Computed properties of AgCu2Sn (I-4m2)

This crystal was modelled from AgCu2Al (Imm2) by replacing Al by Sn.

Our DFT code relaxed the cell in r2SCAN, with our DFT code's soft PAW datasets, plane waves to 500 eV, Gaussian smearing of 0.1 eV. A copy was also relaxed with PBEsol (our DFT code).

Computing times, on virtual CPUs of a shared AMD EPYC server
Method | k-points | One run
r2SCAN (our DFT code) | 14×14×14 | 1.8 min on 1 CPU
PBEsol (our DFT code) | 14×14×14 | 71 s on 1 CPU
OFR2 (VASP) | 14×14×14 | not given
r2SCAN+SOC (our DFT code) | 14×14×14 | 2.4 min on 2 CPUs
HSE06 (our DFT code) | 11×11×11 | 1.9 min on 8 CPUs
One run is the wall time to compute the 4-atom cell from scratch, at fixed geometry with those k-points, plus any analysis of its bands, orbitals and charges, which differs between methods.

The plasma energy is the unscreened one, from the bands' slopes on the Fermi surface, which was sampled on a fine grid of its own, and not on the k-mesh. It is not the plasmon's energy, which is shifted by transitions between bands. Among metals that have been measured, Drude fits to optical data mostly come within 10% of such values for simple and noble metals. They are up to about 40% lower for transition metals and their compounds, and lower still for strongly correlated ones. The mean over directions is a root mean square. The resistivity is only the part that phonons cause in a perfect, ordered crystal, by the Boltzmann equation with harmonic phonons and no thermal expansion. In tests, half of 74 compounds measured 1.1 to 2 times r2SCAN's value, or 1.2 to 2.1 times PBEsol's, in part from their defects. A quarter measured more, carbides often several times as much, and a few about a third less than was computed. The mean over directions is the inverse of the mean conductivity, and is near a polycrystal's value.

The crystal is tetragonal (I-4m2). Its primitive cell in POSCAR format:
AgCu2Sn
1.0
-1.9684 1.9684 4.0423
1.9684 -1.9684 4.0423
1.9684 1.9684 -4.0423
Sn Cu Ag
1 2 1
Direct
0.2507 0.7507 0.5
0.0007 0.0007 0
0.7507 0.2507 0.5
0.5007 0.5007 0

Property | r2SCAN | PBEsol
Formation energy (eV/atom) | 0.129 | 0.061
Volume per atom (Å³) | 15.66 | 15.32
Resistivity from phonons at 300 K (mean over directions), in μΩ cm | 7.93 | 7.72
Drude plasma energy (mean over directions), in eV | 7.45 | 7.35

It has no band gap in r2SCAN. It has none in HSE06 either.

At 0 K, r2SCAN finds no imaginary vibration in a supercell of 500 atoms, though the machine-learned potential PET-OMat-S finds almost no stiffness against one strain. In r2SCAN it is unstable against its elements.